Relaxed structures: CoCuSi2

Films of CoCuSi2 were cut with (010) or (100) faces. Each has the bulk's composition, and bare surfaces. Indices refer to the conventional cell of the ordered crystal (Pmn21). The in-plane lattice was held at the bulk's, and all atoms relaxed.

The (010) surface of CoCuSi2 (Pmn21), 10.4 Å film, relaxed in PBE (VASP):
16
Lattice="5.6925 0 0 0 3.3899 0 0 0 22.5451" pbc="T T F"
Si 2.296 1.695 6.654
Cu 4.669 1.695 7.129
Co 1.119 0 7.545
Si 3.413 0 8.25
Si 0.354 1.695 8.988
Cu 1.816 0 10.027
Co 3.91 1.695 9.98
Si 5.192 0 10.839
Si 2.346 1.695 11.706
Cu 4.663 1.695 12.518
Co 1.064 0 12.565
Si 3.201 0 13.557
Si 0.567 1.695 14.295
Co 3.965 1.695 15
Cu 1.823 0 15.416
Si 5.142 0 15.891

The (100) surface of CoCuSi2 (Pmn21), 10.2 Å film, relaxed in PBE (VASP):
24
Lattice="5.2095 0 0 0 5.6925 0 0 0 21.4746" pbc="T T F"
Cu 1.411 4.638 6.522
Si 2.278 2.443 6.568
Si 4.793 0.337 6.662
Co 3.966 3.936 6.826
Co 1.262 1.105 8.141
Si 0.408 3.276 8.184
Si 2.937 5.27 8.224
Cu 3.837 1.809 8.29
Co 3.942 3.937 9.804
Si 4.925 0.444 9.878
Si 2.126 2.332 9.916
Cu 1.393 4.626 9.948
Cu 3.817 1.779 11.527
Si 0.284 3.291 11.596
Si 3.084 5.179 11.558
Co 1.268 1.091 11.67
Cu 1.373 4.656 13.185
Si 4.802 0.43 13.291
Si 2.273 2.424 13.251
Co 3.947 3.951 13.333
Co 1.243 1.089 14.648
Si 0.416 3.183 14.812
Si 2.932 5.29 14.907
Cu 3.798 1.792 14.953
